Relaxed structures: Ca2SnTe3

Films of Ca2SnTe3 with (11-20) faces were cut to different thicknesses. Each has the bulk's composition, and bare surfaces. Indices refer to the conventional cell of the ordered crystal (P-3m1). On the cubic axes of the simpler crystal in which Ca and Sn aren't told apart, (11-20) is of the type {110}. The in-plane lattice was held at the bulk's, and all atoms relaxed.

The (11-20) surface of Ca2SnTe3 (P-3m1), 4.5 Å film, relaxed in HSE06:
12
Lattice="11.1175 0 0 0 7.8162 0 0 0 15.2257" pbc="T T F"
Te 1.76 1.011 6.406
Te 5.559 3.908 6.356
Te 9.357 6.805 6.406
Sn 0 3.908 6.765
Ca 7.445 1.457 6.965
Ca 3.672 6.359 6.965
Ca 3.672 2.451 8.26
Ca 7.445 5.365 8.26
Sn 0 0 8.461
Te 9.357 2.897 8.82
Te 1.76 4.919 8.82
Te 5.559 0 8.87

The (11-20) surface of Ca2SnTe3 (P-3m1), 4.5 Å film, relaxed in PBEsol:
12
Lattice="10.9976 0 0 0 7.7099 0 0 0 15.2257" pbc="T T F"
Te 1.744 1.035 6.412
Te 5.499 3.855 6.376
Te 9.254 6.675 6.412
Sn 0 3.855 6.752
Ca 7.366 1.421 6.943
Ca 3.632 6.288 6.943
Ca 3.632 2.433 8.283
Ca 7.366 5.276 8.283
Sn 0 0 8.474
Te 5.499 0 8.849
Te 9.254 2.82 8.814
Te 1.744 4.89 8.814

The (11-20) surface of Ca2SnTe3 (P-3m1), 4.5 Å film, relaxed in r2SCAN:
12
Lattice="11.1341 0 0 0 7.8202 0 0 0 15.2257" pbc="T T F"
Te 1.772 1.012 6.411
Te 5.567 3.91 6.365
Te 9.362 6.808 6.411
Sn 0 3.91 6.76
Ca 7.454 1.458 6.955
Ca 3.68 6.362 6.955
Ca 3.68 2.452 8.271
Ca 7.454 5.368 8.271
Sn 0 0 8.466
Te 9.362 2.898 8.815
Te 1.772 4.922 8.815
Te 5.567 0 8.86

The (11-20) surface of Ca2SnTe3 (P-3m1), 6.7 Å film, relaxed in HSE06:
18
Lattice="11.1175 0 0 0 7.8162 0 0 0 17.4513" pbc="T T F"
Te 1.897 1.214 6.486
Te 5.559 3.908 6.457
Te 9.22 6.602 6.486
Sn 0 3.908 6.56
Ca 7.406 1.375 6.662
Ca 3.711 6.441 6.662
Sn 0 0 8.726
Te 5.559 0 8.726
Ca 3.695 2.557 8.726
Te 9.408 2.689 8.726
Te 1.709 5.127 8.726
Ca 7.423 5.26 8.726
Ca 7.406 1.375 10.79
Ca 3.711 6.441 10.79
Sn 0 3.908 10.891
Te 1.897 1.214 10.965
Te 5.559 3.908 10.994
Te 9.22 6.602 10.965

The (11-20) surface of Ca2SnTe3 (P-3m1), 6.7 Å film, relaxed in PBEsol:
18
Lattice="10.9976 0 0 0 7.7099 0 0 0 17.4513" pbc="T T F"
Te 1.869 1.209 6.521
Te 5.499 3.855 6.472
Te 9.129 6.501 6.521
Sn 0 3.855 6.559
Ca 7.33 1.361 6.679
Ca 3.668 6.349 6.679
Sn 0 0 8.726
Te 5.499 0 8.726
Ca 3.662 2.539 8.726
Te 9.295 2.634 8.726
Te 1.703 5.076 8.726
Ca 7.335 5.171 8.726
Ca 7.33 1.361 10.772
Ca 3.668 6.349 10.772
Te 1.869 1.209 10.93
Sn 0 3.855 10.893
Te 9.129 6.501 10.93
Te 5.499 3.855 10.98

The (11-20) surface of Ca2SnTe3 (P-3m1), 6.7 Å film, relaxed in r2SCAN:
18
Lattice="11.1341 0 0 0 7.8202 0 0 0 17.4513" pbc="T T F"
Te 1.905 1.206 6.489
Sn 0 3.91 6.542
Te 5.567 3.91 6.457
Te 9.229 6.614 6.489
Ca 7.419 1.383 6.662
Ca 3.715 6.437 6.662
Sn 0 0 8.726
Te 5.567 0 8.726
Ca 3.703 2.557 8.726
Te 9.423 2.696 8.726
Te 1.712 5.124 8.726
Ca 7.431 5.263 8.726
Ca 7.419 1.383 10.789
Ca 3.715 6.437 10.789
Sn 0 3.91 10.909
Te 1.905 1.206 10.963
Te 5.567 3.91 10.994
Te 9.229 6.614 10.963

The (11-20) surface of Ca2SnTe3 (P-3m1), 8.9 Å film, relaxed in HSE06:
24
Lattice="11.1175 0 0 0 7.8162 0 0 0 19.677" pbc="T T F"
Te 1.911 1.169 6.331
Te 5.559 3.908 6.339
Te 9.207 6.647 6.331
Ca 7.38 1.391 6.731
Sn 0 3.908 6.697
Ca 3.737 6.425 6.731
Sn 0 0 8.253
Ca 3.697 2.574 8.473
Ca 7.42 5.243 8.473
Te 9.325 2.688 8.673
Te 1.792 5.128 8.673
Te 5.559 0 8.806
Te 5.559 3.908 10.871
Te 1.792 1.22 11.004
Te 9.325 6.596 11.004
Ca 7.42 1.334 11.204
Ca 3.697 6.482 11.204
Sn 0 3.908 11.424
Ca 3.737 2.517 12.946
Ca 7.38 5.299 12.946
Sn 0 0 12.98
Te 5.559 0 13.338
Te 9.207 2.739 13.346
Te 1.911 5.077 13.346

The (11-20) surface of Ca2SnTe3 (P-3m1), 8.9 Å film, relaxed in PBEsol:
24
Lattice="10.9976 0 0 0 7.7099 0 0 0 19.677" pbc="T T F"
Te 1.895 1.182 6.392
Te 5.499 3.855 6.393
Te 9.103 6.528 6.392
Ca 7.309 1.363 6.769
Sn 0 3.855 6.755
Ca 3.688 6.347 6.769
Sn 0 0 8.329
Ca 3.667 2.548 8.517
Ca 7.33 5.162 8.517
Te 9.215 2.63 8.746
Te 1.783 5.08 8.746
Te 5.499 0 8.817
Te 1.783 1.225 10.931
Te 5.499 3.855 10.86
Te 9.215 6.485 10.931
Ca 7.33 1.307 11.16
Ca 3.667 6.403 11.16
Sn 0 3.855 11.348
Sn 0 0 12.922
Ca 3.688 2.492 12.908
Ca 7.309 5.218 12.908
Te 5.499 0 13.284
Te 9.103 2.673 13.285
Te 1.895 5.037 13.285

The (11-20) surface of Ca2SnTe3 (P-3m1), 8.9 Å film, relaxed in r2SCAN:
24
Lattice="11.1341 0 0 0 7.8202 0 0 0 19.677" pbc="T T F"
Te 1.924 1.171 6.336
Te 5.567 3.91 6.349
Te 9.21 6.649 6.336
Ca 7.389 1.391 6.721
Sn 0 3.91 6.693
Ca 3.745 6.43 6.721
Sn 0 0 8.251
Ca 3.705 2.575 8.485
Ca 7.429 5.245 8.485
Te 9.33 2.686 8.669
Te 1.804 5.134 8.669
Te 5.567 0 8.796
Te 5.567 3.91 10.88
Te 1.804 1.224 11.008
Te 9.33 6.596 11.008
Ca 7.429 1.335 11.192
Ca 3.705 6.485 11.192
Sn 0 3.91 11.426
Sn 0 0 12.984
Ca 3.745 2.519 12.956
Ca 7.389 5.301 12.956
Te 5.567 0 13.328
Te 9.21 2.739 13.341
Te 1.924 5.081 13.341

The (11-20) surface of Ca2SnTe3 (P-3m1), 11.1 Å film, relaxed in HSE06:
30
Lattice="11.1175 0 0 0 7.8162 0 0 0 21.9026" pbc="T T F"
Te 1.896 1.189 6.395
Te 5.559 3.908 6.378
Te 9.221 6.627 6.395
Sn 0 3.908 6.626
Ca 7.382 1.386 6.651
Ca 3.736 6.431 6.651
Sn 0 0 8.404
Ca 3.703 2.569 8.607
Te 9.337 2.664 8.649
Te 1.781 5.153 8.649
Ca 7.414 5.247 8.607
Te 5.559 0 8.702
Te 1.934 1.347 10.951
Ca 7.412 1.269 10.951
Sn 0 3.908 10.951
Te 5.559 3.908 10.951
Ca 3.706 6.548 10.951
Te 9.183 6.469 10.951
Te 5.559 0 13.2
Ca 3.703 2.569 13.296
Te 9.337 2.664 13.254
Te 1.781 5.153 13.254
Ca 7.414 5.247 13.296
Sn 0 0 13.498
Ca 7.382 1.386 15.252
Sn 0 3.908 15.277
Ca 3.736 6.431 15.252
Te 1.896 1.189 15.508
Te 5.559 3.908 15.524
Te 9.221 6.627 15.508

The (11-20) surface of Ca2SnTe3 (P-3m1), 11.1 Å film, relaxed in PBEsol:
30
Lattice="10.9976 0 0 0 7.7099 0 0 0 21.9026" pbc="T T F"
Te 5.499 3.855 6.436
Te 1.877 1.195 6.47
Te 9.121 6.515 6.47
Ca 7.307 1.358 6.695
Sn 0 3.855 6.681
Ca 3.69 6.352 6.695
Sn 0 0 8.506
Ca 3.669 2.544 8.642
Ca 7.329 5.166 8.642
Te 5.499 0 8.733
Te 9.217 2.607 8.709
Te 1.78 5.102 8.709
Te 1.895 1.304 10.951
Ca 7.312 1.265 10.951
Sn 0 3.855 10.951
Te 5.499 3.855 10.951
Ca 3.686 6.445 10.951
Te 9.103 6.406 10.951
Te 5.499 0 13.17
Te 9.217 2.607 13.194
Te 1.78 5.102 13.194
Ca 3.669 2.544 13.26
Ca 7.329 5.166 13.26
Sn 0 0 13.397
Ca 7.307 1.358 15.208
Sn 0 3.855 15.222
Ca 3.69 6.352 15.208
Te 1.877 1.195 15.433
Te 9.121 6.515 15.433
Te 5.499 3.855 15.467

The (11-20) surface of Ca2SnTe3 (P-3m1), 11.1 Å film, relaxed in r2SCAN:
30
Lattice="11.1341 0 0 0 7.8202 0 0 0 21.9026" pbc="T T F"
Te 1.907 1.188 6.395
Te 5.567 3.91 6.378
Te 9.227 6.633 6.395
Ca 7.392 1.388 6.645
Sn 0 3.91 6.622
Ca 3.742 6.433 6.645
Sn 0 0 8.404
Ca 3.712 2.571 8.607
Ca 7.422 5.25 8.607
Te 5.567 0 8.699
Te 9.344 2.664 8.651
Te 1.79 5.156 8.651
Te 1.946 1.343 10.951
Ca 7.418 1.271 10.951
Sn 0 3.91 10.951
Te 5.567 3.91 10.951
Ca 3.716 6.549 10.951
Te 9.189 6.477 10.951
Te 5.567 0 13.203
Ca 3.712 2.571 13.296
Te 9.344 2.664 13.252
Te 1.79 5.156 13.252
Ca 7.422 5.25 13.296
Sn 0 0 13.499
Ca 7.392 1.388 15.257
Sn 0 3.91 15.281
Ca 3.742 6.433 15.257
Te 1.907 1.188 15.507
Te 5.567 3.91 15.524
Te 9.227 6.633 15.507
